Relaxed structures: WMoO6

In WMoO6, one W atom in 4 was replaced by V, Nb or Ta. All runs used one cell of 32 atoms, in which the atoms and the lattice relaxed.

WMoO6 (P4cc), relaxed in PBE (VASP):
{"group": "P4cc", "cell": {"a": 5.281, "c": 8.138}, "sites": [["Mo", "2b", 0.5, 0.5, 0.2893], ["O", "2a", 0, 0, 0.4972], ["O", "2b", 0.5, 0.5, 0.5], ["O", "8d", 0.2161, 0.2855, 0.75], ["W", "2a", 0, 0, 0.2136]]}

V substituting for W in WMoO6 (P4cc), 1 in 4, spin-polarized, relaxed in PBE (VASP):
{"group": "I4", "cell": {"a": 7.478, "c": 16.52}, "sites": [["Mo", "4b", 0, 0.5, 0.1454], ["Mo", "4b", 0, 0.5, 0.3956], ["O", "2a", 0, 0, 0.0043], ["O", "2a", 0, 0, 0.2513], ["O", "2a", 0, 0, 0.4981], ["O", "2a", 0, 0, 0.7492], ["O", "4b", 0, 0.5, 0.2492], ["O", "4b", 0, 0.5, 0.499], ["O", "8c", 0.0005, 0.2497, 0.1248], ["O", "8c", 0.0005, 0.2497, 0.6242], ["O", "8c", 0.0228, 0.7483, 0.3755], ["O", "8c", 0.023, 0.7502, 0.8757], ["V", "2a", 0, 0, 0.1029], ["W", "2a", 0, 0, 0.356], ["W", "2a", 0, 0, 0.604], ["W", "2a", 0, 0, 0.8552]]}

Nb substituting for W in WMoO6 (P4cc), 1 in 4, spin-polarized, relaxed in PBE (VASP):
{"group": "I4", "cell": {"a": 7.564, "c": 16.367}, "sites": [["Mo", "4b", 0, 0.5, 0.1461], ["Mo", "4b", 0, 0.5, 0.394], ["Nb", "2a", 0, 0, 0.1012], ["O", "2a", 0, 0, 0.2511], ["O", "2a", 0, 0, 0.5012], ["O", "2a", 0, 0, 0.7504], ["O", "2a", 0, 0, 0.9921], ["O", "4b", 0, 0.5, 0.2509], ["O", "4b", 0, 0.5, 0.4984], ["O", "8c", 0.0005, 0.2493, 0.6268], ["O", "8c", 0.0005, 0.2573, 0.1232], ["O", "8c", 0.001, 0.2504, 0.3761], ["O", "8c", 0.0011, 0.2519, 0.8738], ["W", "2a", 0, 0, 0.3577], ["W", "2a", 0, 0, 0.6087], ["W", "2a", 0, 0, 0.8586]]}

Ta substituting for W in WMoO6 (P4cc), 1 in 4, spin-polarized, relaxed in PBE (VASP):
{"group": "I4", "cell": {"a": 7.574, "c": 16.26}, "sites": [["Mo", "4b", 0, 0.5, 0.1456], ["Mo", "4b", 0, 0.5, 0.3936], ["O", "2a", 0, 0, 0.2499], ["O", "2a", 0, 0, 0.5008], ["O", "2a", 0, 0, 0.7507], ["O", "2a", 0, 0, 0.9913], ["O", "4b", 0, 0.5, 0.2511], ["O", "4b", 0, 0.5, 0.4988], ["O", "8c", 0.0005, 0.2494, 0.6267], ["O", "8c", 0.0005, 0.2573, 0.1236], ["O", "8c", 0.0012, 0.2524, 0.8737], ["O", "8c", 0.0012, 0.2501, 0.3758], ["Ta", "2a", 0, 0, 0.1029], ["W", "2a", 0, 0, 0.3578], ["W", "2a", 0, 0, 0.6092], ["W", "2a", 0, 0, 0.86]]}
